Trigonal Zr4S6SeTe from first principles

Zr4S6SeTe was built from Pt4S6SeTe (P3m1; itself made from PtS2 by substitution) by replacing Pt by Zr.

Method
Structure relaxed by r2SCAN+rVV10 in the program VASP. Also run on that structure: the hybrid HSE06 (VASP). Relaxed separately: rev-vdW-DF2 (VASP).

Computing times, on virtual CPUs of a shared Intel Xeon server
Method | k-points | One run
r2SCAN+rVV10 (VASP) | 11×11×2 | 3.1 min on 12 CPUs
rev-vdW-DF2 (VASP) | 11×11×2 | 2.9 min on 16 CPUs
MS-B86bl (VASP) | 11×11×2 | 6.6 min on 2 CPUs
LAK (VASP) | 11×11×2 | 30 min on 4 CPUs
HSE06 (VASP) | 10×10×2 | 41 min on 16 CPUs
One run is the wall time to compute the 12-atom cell from scratch, at fixed geometry with those k-points, plus any analysis of its bands, orbitals and charges, which differs between methods. HSE06 (VASP) takes its exact exchange from every second k-point along each axis.

The formation energy's elemental references include the S8 molecule. HSE06 tends to make a metal's bands too wide and its moments too large, so a GGA is often nearer to measurement. The density of states is a broadened average over interpolated bands, and can be 20% or more from the value at the Fermi level itself.

Properties
Formation energy (eV/atom): r2SCAN+rVV10 gives −1.719, rev-vdW-DF2 gives −1.562
Volume per atom (Å³): r2SCAN+rVV10 gives 24.16, rev-vdW-DF2 gives 23.61
Density of states within 0.4 eV of E_F (states/eV per atom): r2SCAN+rVV10 gives 0.23, HSE06 gives 0.18, rev-vdW-DF2 gives 0.23

It has no band gap in r2SCAN+rVV10, and the states at the Fermi level are mainly Zr d. It has none in HSE06 either. The tight-binding model GFN1-xTB has no result, as it failed a test of convergence.

Structure
Trigonal, P3m1 (No. 156), with a = 3.723 Å, c = 24.155 Å
S 1c (2/3, 1/3, 0.2005), 1c (2/3, 1/3, 0.4417), 1b (1/3, 2/3, 0.3184), 1c (2/3, 1/3, 0.6826), 1b (1/3, 2/3, 0.5594), 1c (2/3, 1/3, 0.9325)
Se 1b (1/3, 2/3, 0.8076)
Te 1b (1/3, 2/3, 0.0689)
Zr 1a (0, 0, 0.9881), 1a (0, 0, 0.2597), 1a (0, 0, 0.5005), 1a (0, 0, 0.7402)